Relaxed structures: K3Ca2SbO6

A uniaxial stress strained K3Ca2SbO6 along [010]. Positive strain is tensile. Indices refer to the conventional cell of the ordered crystal (Fddd). The atoms and the rest of the lattice relaxed, so that the only stress is the imposed one.

K3Ca2SbO6 (Fddd), -1.2% uniaxial strain along [010], relaxed in PBEsol (VASP):
{"group": "Fddd", "origin": 2, "cell": {"a": 7.224, "b": 9.705, "c": 20.126}, "sites": [["Ca", "16g", 0.125, 0.125, 0.2942], ["K", "8b", 0.125, 0.125, 0.625], ["K", "16g", 0.125, 0.125, 0.4666], ["O", "16f", 0.125, 0.3369, 0.125], ["O", "32h", 0.07, 0.3626, 0.3017], ["Sb", "8a", 0.125, 0.125, 0.125]]}

K3Ca2SbO6 (Fddd), -2.4% uniaxial strain along [010], relaxed in PBEsol (VASP):
{"group": "Fddd", "origin": 2, "cell": {"a": 7.258, "b": 9.587, "c": 20.162}, "sites": [["Ca", "16g", 0.125, 0.125, 0.2942], ["K", "8b", 0.125, 0.125, 0.625], ["K", "16g", 0.125, 0.125, 0.4668], ["O", "16f", 0.125, 0.339, 0.125], ["O", "32h", 0.0691, 0.363, 0.3019], ["Sb", "8a", 0.125, 0.125, 0.125]]}

K3Ca2SbO6 (Fddd), -3.6% uniaxial strain along [010], relaxed in PBEsol (VASP):
{"group": "Fddd", "origin": 2, "cell": {"a": 7.295, "b": 9.469, "c": 20.199}, "sites": [["Ca", "16g", 0.125, 0.125, 0.2941], ["K", "8b", 0.125, 0.125, 0.625], ["K", "16g", 0.125, 0.125, 0.467], ["O", "16f", 0.125, 0.3411, 0.125], ["O", "32h", 0.0681, 0.3634, 0.302], ["Sb", "8a", 0.125, 0.125, 0.125]]}

K3Ca2SbO6 (Fddd), -3.6% uniaxial strain along [010], other dimensions held, relaxed in PBEsol (VASP):
{"group": "Fddd", "origin": 2, "cell": {"a": 7.193, "b": 9.469, "c": 20.09}, "sites": [["Ca", "16g", 0.125, 0.125, 0.2945], ["K", "8b", 0.125, 0.125, 0.625], ["K", "16g", 0.125, 0.125, 0.4678], ["O", "16f", 0.125, 0.3409, 0.125], ["O", "32h", 0.0699, 0.3635, 0.3018], ["Sb", "8a", 0.125, 0.125, 0.125]]}
